Crystal record: ZnCuOS (Pmmm)

ZnCuOS was modelled from CaCuOS (Pmmm; itself made from CaCuO2 by substitution) by replacing Ca by Pb, then replacing Pb by Zn.

We optimised the atoms and lattice with plane-wave PBE in VASP, keeping the symmetry. We then ran LDA+U (GPAW; U = 5.0 eV on Cu 3d) and r2SCAN (VASP) on the result. For comparison we relaxed it with the machine-learned potential MACE-MPA-0.

Computing times, on virtual CPUs of a shared server
Method | k-points | One run
PBE (VASP) | 9×8×8 | not given
LDA+U (GPAW) | 9×8×8 | 4.8 min on 2 CPUs
r2SCAN (VASP) | 9×8×8 | not given
MACE-MPA-0 | n/a | under 1 s on 1 CPU
One run is the wall time to compute the 4-atom cell from scratch, at fixed geometry with those k-points, plus any analysis of its bands, orbitals and charges, which differs between methods.

The cell's proportions changed by 24% as it relaxed. A machine-learned potential finds that this structure, once disturbed, distorts and gains at least 271 meV per atom. The density of states is a broadened average over interpolated bands, and can be 20% or more from the value at the Fermi level itself. The formation energy's elemental references include the S8 molecule. The Fermi velocity is from interpolated bands, which at times puts it 10 to 20% too low.

The crystal is orthorhombic (Pmmm). Its primitive cell in fractional coordinates:
a, b, c = 3.384, 3.65, 4.804 Å; α, β, γ = 90°, 90°, 90°
O 0 0.5 0
S 0 0 0.5
Zn 0.5 0.5 0.5
Cu 0 0 0

At 0 K, MACE-MPA-0 finds it unstable against strain.

Property | Method and value
Formation energy (eV/atom) | PBE gives −0.255, MACE-MPA-0 gives −0.350
Volume per atom (Å³) | PBE gives 14.84, MACE-MPA-0 gives 14.47
Density of states at E_F (states/eV per atom) | PBE gives 0.51, LDA+U gives 0.42, r2SCAN gives 0.42
Mean Fermi velocity (10⁵ m/s) | PBE gives 3.7, LDA+U gives 4.3, r2SCAN gives 4.2

It has no band gap in PBE, and the states at the Fermi level are mainly Cu d and O p.